Relaxed structures: CH3F

In CH3F, every C atom was replaced by Si, Ge or Pb. Each began in the structure of CH3F, and the atoms and the lattice relaxed within its symmetry.

CH3F (P21/c), relaxed in HSE06+D3 (VASP):
{"group": "P2_1/c", "cell": {"a": 3.928, "b": 7.482, "c": 6.781, "beta": 113.69}, "sites": [["C", "4e", 0.1294, 0.1429, 0.2689], ["F", "4e", 0.3266, 0.1952, 0.8084], ["H", "4e", 0.1272, 0.0971, 0.4206], ["H", "4e", 0.1517, 0.6674, 0.3489], ["H", "4e", 0.2708, 0.0469, 0.2076]]}

CH3F (P21/c), relaxed in r2SCAN+D3(BJ) (our DFT code):
{"group": "P2_1/c", "cell": {"a": 3.878, "b": 7.403, "c": 6.65, "beta": 111.79}, "sites": [["C", "4e", 0.1197, 0.1503, 0.2633], ["F", "4e", 0.3183, 0.186, 0.8052], ["H", "4e", 0.1115, 0.1017, 0.4157], ["H", "4e", 0.1588, 0.6766, 0.353], ["H", "4e", 0.2643, 0.0549, 0.198]]}

SiH3F (P21/c), relaxed in HSE06+D3 (VASP):
{"group": "P2_1/c", "cell": {"a": 4.548, "b": 7.799, "c": 8.559, "beta": 116.03}, "sites": [["F", "4e", 0.2484, 0.1316, 0.7904], ["H", "4e", 0.0849, 0.1315, 0.4282], ["H", "4e", 0.2376, 0.068, 0.193], ["H", "4e", 0.2784, 0.7171, 0.3709], ["Si", "4e", 0.0611, 0.1849, 0.2577]]}

SiH3F (P21/c), relaxed in rVV10 (our DFT code):
{"group": "P2_1/c", "cell": {"a": 4.377, "b": 7.636, "c": 8.311, "beta": 116.05}, "sites": [["F", "4e", 0.2735, 0.1129, 0.8079], ["H", "4e", 0.0732, 0.14, 0.4338], ["H", "4e", 0.2407, 0.083, 0.1912], ["H", "4e", 0.2894, 0.746, 0.3716], ["Si", "4e", 0.0599, 0.2015, 0.2615]]}

SiH3F (P21/c), relaxed in r2SCAN+D3(BJ) (our DFT code):
{"group": "P2_1/c", "cell": {"a": 4.441, "b": 7.615, "c": 8.275, "beta": 115.84}, "sites": [["F", "4e", 0.2747, 0.1158, 0.8096], ["H", "4e", 0.0854, 0.134, 0.4333], ["H", "4e", 0.2265, 0.085, 0.1822], ["H", "4e", 0.2813, 0.749, 0.3643], ["Si", "4e", 0.064, 0.2027, 0.2618]]}

GeH3F (P21/c), relaxed in HSE06+D3 (VASP):
{"group": "P2_1/c", "cell": {"a": 4.514, "b": 7.751, "c": 9.012, "beta": 119.7}, "sites": [["F", "4e", 0.1981, 0.1606, 0.7504], ["Ge", "4e", 0.0271, 0.126, 0.2501], ["H", "4e", 0.0111, 0.1371, 0.4134], ["H", "4e", 0.3058, 0.635, 0.4168], ["H", "4e", 0.3078, 0.0162, 0.2535]]}

GeH3F (P21/c), relaxed in rVV10 (our DFT code):
{"group": "P2_1/c", "cell": {"a": 4.383, "b": 7.547, "c": 8.706, "beta": 119.82}, "sites": [["F", "4e", 0.2213, 0.1534, 0.7503], ["Ge", "4e", 0.017, 0.1243, 0.2502], ["H", "4e", 0.0055, 0.1494, 0.4213], ["H", "4e", 0.3109, 0.0103, 0.2558], ["H", "4e", 0.3235, 0.6452, 0.4263]]}

GeH3F (P21/c), relaxed in r2SCAN+D3(BJ) (our DFT code):
{"group": "P2_1/c", "cell": {"a": 4.409, "b": 7.543, "c": 8.837, "beta": 119.64}, "sites": [["F", "4e", 0.2142, 0.1531, 0.7499], ["Ge", "4e", 0.0225, 0.1317, 0.2502], ["H", "4e", 0.0065, 0.1497, 0.4163], ["H", "4e", 0.3052, 0.0149, 0.2544], ["H", "4e", 0.316, 0.6463, 0.4199]]}

GeH3F (P21/c), relaxed in rev-vdW-DF2 (CP2K):
{"group": "P2_1/c", "cell": {"a": 4.417, "b": 7.699, "c": 8.767, "beta": 119.39}, "sites": [["F", "4e", 0.2291, 0.1621, 0.7552], ["Ge", "4e", 0.0256, 0.1233, 0.251], ["H", "4e", 0.0091, 0.1386, 0.42], ["H", "4e", 0.3057, 0.0059, 0.2531], ["H", "4e", 0.3131, 0.6414, 0.4214]]}

PbH3F (Pnma), relaxed in rVV10 (our DFT code):
{"group": "Pnma", "cell": {"a": 8.267, "b": 7.81, "c": 4.557}, "sites": [["F", "4c", 0.1463, 0.25, 0.5065], ["H", "4c", 0.0056, 0.75, 0.9321], ["H", "8d", 0.1606, 0.5526, 0.4355], ["Pb", "4c", 0.1109, 0.75, 0.2711]]}

PbH3F (Pnma), relaxed in r2SCAN+D3(BJ) (our DFT code):
{"group": "Pnma", "cell": {"a": 8.191, "b": 7.998, "c": 4.612}, "sites": [["F", "4c", 0.1434, 0.25, 0.5233], ["H", "4c", 0.0123, 0.75, 0.9345], ["H", "8d", 0.1606, 0.5612, 0.4324], ["Pb", "4c", 0.1123, 0.75, 0.2679]]}

PbH3F (Pnma), relaxed in rev-vdW-DF2 (CP2K):
{"group": "Pnma", "cell": {"a": 8.533, "b": 7.89, "c": 4.798}, "sites": [["F", "4c", 0.1384, 0.25, 0.5492], ["H", "4c", 0.0265, 0.75, 0.9242], ["H", "8d", 0.1554, 0.5549, 0.4205], ["Pb", "4c", 0.1142, 0.75, 0.2583]]}
